Relaxed structures: Cr3Fe2

Films of Cr3Fe2 with (100) faces were cut to different thicknesses. Each has the bulk's composition, and bare surfaces. Indices refer to the conventional cell of the ordered crystal (C2/m). On the cubic axes of the simpler crystal in which Cr and Fe aren't told apart, (100) is of the type {211}. The in-plane lattice was held at the bulk's, and all atoms relaxed.

The (100) surface of Cr3Fe2 (C2/m), 5.7 Å film, spin-polarized, relaxed in LDA (VASP):
5
Lattice="3.9106 0 0 0 2.3712 0 0 0 17.5695" pbc="T T F"
Cr 1.955 1.118 6.678
Fe 0 1.896 7.591
Cr 1.955 0.487 8.785
Fe 0 1.45 9.978
Cr 1.955 2.228 10.891

The (100) surface of Cr3Fe2 (C2/m), 11.4 Å film, spin-polarized, relaxed in LDA (VASP):
10
Lattice="3.9106 0 0 0 2.3712 0 0 0 23.2608" pbc="T T F"
Cr 1.955 1.084 6.726
Fe 0 1.967 7.557
Cr 1.955 0.5 8.793
Fe 0 1.318 9.889
Cr 1.955 2.167 11.108
Cr 0 0.481 12.152
Fe 1.955 1.33 13.371
Cr 0 2.148 14.468
Fe 1.955 0.681 15.703
Cr 0 1.564 16.534

The (100) surface of Cr3Fe2 (C2/m), 17.1 Å film, spin-polarized, relaxed in LDA (VASP):
15
Lattice="3.9106 0 0 0 2.3712 0 0 0 28.9521" pbc="T T F"
Cr 1.955 1.069 6.727
Fe 0 1.956 7.562
Cr 1.955 0.49 8.79
Fe 0 1.338 9.899
Cr 1.955 2.156 11.094
Cr 0 0.464 12.184
Fe 1.955 1.363 13.335
Cr 0 2.161 14.476
Fe 1.955 0.587 15.617
Cr 0 1.486 16.768
Cr 1.955 2.165 17.858
Fe 0 0.612 19.053
Cr 1.955 1.46 20.162
Fe 0 2.365 21.39
Cr 1.955 0.881 22.226
